Relaxed structures: TaWSSe3

Biaxial strain was applied to TaWSSe3 in the (0001) plane. Positive strain is tensile. The atoms and the rest of the lattice relaxed, so that the only stress is the imposed one.

TaWSSe3 (P3m1), +2.25% biaxial strain in the (0001) plane, relaxed in PBE+D3(BJ) (GPAW):
{"group": "P3m1", "cell": {"a": 3.391, "c": 12.449}, "sites": [["S", "1b", "1/3", "2/3", 0.8755], ["Se", "1b", "1/3", "2/3", 0.6236], ["Se", "1c", "2/3", "1/3", 0.1121], ["Se", "1c", "2/3", "1/3", 0.384], ["Ta", "1b", "1/3", "2/3", 0.2479], ["W", "1c", "2/3", "1/3", 0.7569]]}

TaWSSe3 (P3m1), +2.25% biaxial strain in the (0001) plane, other dimensions held, relaxed in PBE+D3(BJ) (GPAW):
{"group": "P3m1", "cell": {"a": 3.391, "c": 12.531}, "sites": [["S", "1b", "1/3", "2/3", 0.8747], ["Se", "1b", "1/3", "2/3", 0.6243], ["Se", "1c", "2/3", "1/3", 0.1129], ["Se", "1c", "2/3", "1/3", 0.3833], ["Ta", "1b", "1/3", "2/3", 0.2479], ["W", "1c", "2/3", "1/3", 0.7568]]}
